Relaxed structures: Ga4SnSb2Te

In Ga4SnSb2Te, one Ga atom in 16 was replaced by Al or Hg. All runs used one cell of 32 atoms, in which the atoms and the lattice relaxed.

Al substituting for Ga in Ga4SnSb2Te (I-42m), 1 in 16, relaxed in r2SCAN:
32
Lattice="-6.1726 -6.1726 0 -6.1718 6.1718 -0.0056 -6.1779 0.0052 -12.3653" pbc="T T T"
Sn -6.18 0.007 -12.364
Te -9.263 3.091 -12.361
Ga -10.872 -1.473 -10.803
Ga -13.837 1.492 -10.809
Ga -7.661 1.489 -10.797
Ga -10.869 4.696 -10.803
Sb -12.359 -3.071 -9.276
Sb -15.438 0.01 -9.282
Sb -9.274 0.014 -9.276
Sb -12.355 3.092 -9.282
Ga -10.743 -4.548 -7.762
Ga -7.797 -1.602 -7.762
Ga -13.969 -1.595 -7.747
Ga -10.75 1.624 -7.747
Sn -9.262 -3.083 -6.177
Te -12.349 0.004 -6.19
Te -6.157 -0.016 -6.2
Sn -9.241 3.069 -6.171
Ga -7.774 -4.571 -4.619
Ga -10.749 -1.596 -4.618
Ga -4.556 -1.617 -4.614
Al -7.722 1.549 -4.628
Sb -6.176 -3.085 -3.092
Sb -9.264 -0.003 -3.091
Sb -3.088 0.003 -3.092
Sb -6.169 3.091 -3.091
Ga -7.663 -1.488 -1.565
Ga -10.865 1.486 -1.569
Ga -4.685 1.491 -1.565
Ga -7.659 4.692 -1.569
Te -3.091 -3.082 0
Sn -6.175 0.003 -0.008

Al substituting for Ga in Ga4SnSb2Te (I-42m), 1 in 16, relaxed in PBEsol:
32
Lattice="-6.1535 -6.1535 0 -6.1524 6.1524 -0.0065 -6.1595 0.006 -12.2975" pbc="T T T"
Sn -6.161 0.008 -12.296
Te -9.235 3.081 -12.293
Ga -13.798 1.492 -10.754
Ga -10.834 -1.473 -10.746
Ga -7.642 1.489 -10.739
Ga -10.83 4.677 -10.747
Sb -12.322 -3.06 -9.225
Sb -15.39 0.011 -9.233
Sb -9.247 0.015 -9.225
Sb -12.318 3.083 -9.233
Ga -10.715 -4.538 -7.718
Ga -13.922 -1.584 -7.703
Ga -7.769 -1.592 -7.718
Ga -10.723 1.615 -7.703
Te -12.311 0.004 -6.158
Te -6.135 -0.019 -6.169
Sn -9.233 -3.074 -6.143
Sn -9.213 3.059 -6.138
Ga -7.745 -4.562 -4.595
Ga -10.721 -1.586 -4.597
Ga -4.547 -1.607 -4.59
Al -7.694 1.54 -4.603
Sb -6.157 -3.075 -3.075
Sb -9.237 -0.004 -3.073
Sb -3.078 0.004 -3.075
Sb -6.149 3.083 -3.073
Ga -7.645 -1.488 -1.555
Ga -10.827 1.488 -1.558
Ga -4.665 1.491 -1.555
Ga -7.641 4.674 -1.558
Te -3.081 -3.073 0
Sn -6.156 0.002 -0.01

Hg substituting for Ga in Ga4SnSb2Te (I-42m), 1 in 16, relaxed in r2SCAN:
32
Lattice="-6.1779 -6.1779 0 -6.1539 6.1539 0.0081 -6.1578 -0.0201 -12.4729" pbc="T T T"
Sn -6.19 0.012 -12.411
Te -9.212 3.034 -12.417
Ga -13.804 1.448 -10.963
Ga -10.844 -1.512 -10.897
Ga -10.828 4.65 -10.887
Ga -7.648 1.47 -10.811
Sb -15.383 -0.016 -9.402
Sb -12.34 3.027 -9.402
Sb -12.307 -3.107 -9.327
Sb -9.249 -0.049 -9.327
Ga -10.702 -4.621 -7.821
Ga -7.735 -1.653 -7.821
Ga -13.922 -1.602 -7.836
Ga -10.754 1.566 -7.836
Te -6.126 -0.052 -6.331
Sn -9.297 3.119 -6.318
Sn -9.242 -3.114 -6.238
Te -12.32 -0.036 -6.219
Ga -7.767 -4.589 -4.66
Ga -4.582 -1.596 -4.664
Ga -10.714 -1.642 -4.64
Hg -7.811 1.633 -4.598
Sb -6.171 -3.102 -3.128
Sb -3.076 -0.007 -3.128
Sb -9.309 -0.075 -3.036
Sb -6.102 3.132 -3.036
Ga -7.662 -1.528 -1.564
Ga -4.65 1.484 -1.564
Ga -10.885 1.443 -1.549
Ga -7.621 4.707 -1.549
Te -3.097 -3.081 -0.033
Sn -6.151 -0.027 -0.032

Hg substituting for Ga in Ga4SnSb2Te (I-42m), 1 in 16, relaxed in PBEsol:
32
Lattice="-6.1531 -6.1531 0 -6.1292 6.1292 0.0081 -6.133 -0.0201 -12.41" pbc="T T T"
Te -9.175 3.022 -12.354
Sn -6.166 0.013 -12.348
Ga -13.752 1.446 -10.912
Ga -10.797 -1.509 -10.844
Ga -7.621 1.468 -10.753
Ga -10.78 4.627 -10.835
Sb -15.322 -0.015 -9.355
Sb -12.291 3.015 -9.355
Sb -12.259 -3.091 -9.278
Sb -9.215 -0.048 -9.278
Ga -10.662 -4.603 -7.782
Ga -13.867 -1.591 -7.789
Ga -7.703 -1.644 -7.782
Ga -10.715 1.561 -7.789
Te -6.102 -0.052 -6.297
Sn -9.245 3.092 -6.27
Sn -9.204 -3.102 -6.205
Te -12.271 -0.035 -6.187
Ga -7.73 -4.576 -4.637
Ga -10.677 -1.629 -4.621
Ga -4.564 -1.589 -4.642
Hg -7.746 1.593 -4.586
Sb -6.149 -3.086 -3.112
Sb -3.067 -0.004 -3.112
Sb -9.271 -0.066 -3.027
Sb -6.087 3.118 -3.027
Ga -7.642 -1.524 -1.555
Ga -4.629 1.489 -1.555
Ga -10.84 1.446 -1.539
Ga -7.599 4.687 -1.539
Te -3.086 -3.067 -0.034
Sn -6.126 -0.027 -0.036
